Relaxed structures: MgZrNi2

In MgZrNi2, every Zr atom was replaced by Ti or Sn. Each began in the structure of MgZrNi2, and the atoms and the lattice relaxed within its symmetry.

MgZrNi2 (Fm-3m), relaxed in LDA (GPAW):
{"group": "Fm-3m", "cell": {"a": 6.1}, "sites": [["Mg", "4a", 0, 0, 0], ["Ni", "8c", 0.25, 0.25, 0.25], ["Zr", "4b", 0, 0, 0.5]]}

MgZrNi2 (Fm-3m), relaxed in r2SCAN-L (VASP):
{"group": "Fm-3m", "cell": {"a": 6.223}, "sites": [["Mg", "4a", 0, 0, 0], ["Ni", "8c", 0.25, 0.25, 0.25], ["Zr", "4b", 0, 0, 0.5]]}

MgZrNi2 (Fm-3m), relaxed in SCAN (VASP):
{"group": "Fm-3m", "cell": {"a": 6.176}, "sites": [["Mg", "4a", 0, 0, 0], ["Ni", "8c", 0.25, 0.25, 0.25], ["Zr", "4b", 0, 0, 0.5]]}

MgZrNi2 (Fm-3m), relaxed in HSE06 (our DFT code):
{"group": "Fm-3m", "cell": {"a": 6.208}, "sites": [["Mg", "4a", 0, 0, 0], ["Ni", "8c", 0.25, 0.25, 0.25], ["Zr", "4b", 0, 0, 0.5]]}

MgTiNi2 (Fm-3m), relaxed in PBEsol (our DFT code):
{"group": "Fm-3m", "cell": {"a": 5.948}, "sites": [["Mg", "4a", 0, 0, 0], ["Ni", "8c", 0.25, 0.25, 0.25], ["Ti", "4b", 0, 0, 0.5]]}

MgTiNi2 (Fm-3m), relaxed in LDA (GPAW):
{"group": "Fm-3m", "cell": {"a": 5.874}, "sites": [["Mg", "4a", 0, 0, 0], ["Ni", "8c", 0.25, 0.25, 0.25], ["Ti", "4b", 0, 0, 0.5]]}

MgTiNi2 (Fm-3m), relaxed in r2SCAN-L (VASP):
{"group": "Fm-3m", "cell": {"a": 5.987}, "sites": [["Mg", "4a", 0, 0, 0], ["Ni", "8c", 0.25, 0.25, 0.25], ["Ti", "4b", 0, 0, 0.5]]}

MgTiNi2 (Fm-3m), relaxed in SCAN (VASP):
{"group": "Fm-3m", "cell": {"a": 5.949}, "sites": [["Mg", "4a", 0, 0, 0], ["Ni", "8c", 0.25, 0.25, 0.25], ["Ti", "4b", 0, 0, 0.5]]}

MgTiNi2 (Fm-3m), relaxed in HSE06 (our DFT code):
{"group": "Fm-3m", "cell": {"a": 5.969}, "sites": [["Mg", "4a", 0, 0, 0], ["Ni", "8c", 0.25, 0.25, 0.25], ["Ti", "4b", 0, 0, 0.5]]}

MgSnNi2 (Fm-3m), relaxed in r2SCAN-L (VASP):
{"group": "Fm-3m", "cell": {"a": 6.134}, "sites": [["Mg", "4a", 0, 0, 0], ["Ni", "8c", 0.25, 0.25, 0.25], ["Sn", "4b", 0, 0, 0.5]]}

MgSnNi2 (Fm-3m), relaxed in HSE06 (our DFT code):
{"group": "Fm-3m", "cell": {"a": 6.11}, "sites": [["Mg", "4a", 0, 0, 0], ["Ni", "8c", 0.25, 0.25, 0.25], ["Sn", "4b", 0, 0, 0.5]]}

MgTiNi2 (Fm-3m), held on the lattice of MgZrNi2, spin-polarized, relaxed in r2SCAN (our DFT code):
{"group": "Fm-3m", "cell": {"a": 6.208}, "sites": [["Mg", "4a", 0, 0, 0], ["Ni", "8c", 0.25, 0.25, 0.25], ["Ti", "4b", 0, 0, 0.5]]}

MgTiNi2 (Fm-3m), held on the lattice of MgZrNi2, spin-polarized, relaxed in PBEsol (our DFT code):
{"group": "Fm-3m", "cell": {"a": 6.175}, "sites": [["Mg", "4a", 0, 0, 0], ["Ni", "8c", 0.25, 0.25, 0.25], ["Ti", "4b", 0, 0, 0.5]]}

MgTiNi2 (Fm-3m), held on the lattice of MgZrNi2, spin-polarized, relaxed in LDA (GPAW):
{"group": "Fm-3m", "cell": {"a": 6.1}, "sites": [["Mg", "4a", 0, 0, 0], ["Ni", "8c", 0.25, 0.25, 0.25], ["Ti", "4b", 0, 0, 0.5]]}

MgTiNi2 (Fm-3m), held on the lattice of MgZrNi2, spin-polarized, relaxed in r2SCAN-L (VASP):
{"group": "Fm-3m", "cell": {"a": 6.222}, "sites": [["Mg", "4a", 0, 0, 0], ["Ni", "8c", 0.25, 0.25, 0.25], ["Ti", "4b", 0, 0, 0.5]]}

MgTiNi2 (Fm-3m), held on the lattice of MgZrNi2, spin-polarized, relaxed in HSE06 (our DFT code) (doubtful):
{"group": "Fm-3m", "cell": {"a": 6.208}, "sites": [["Mg", "4a", 0, 0, 0], ["Ni", "8c", 0.25, 0.25, 0.25], ["Ti", "4b", 0, 0, 0.5]]}
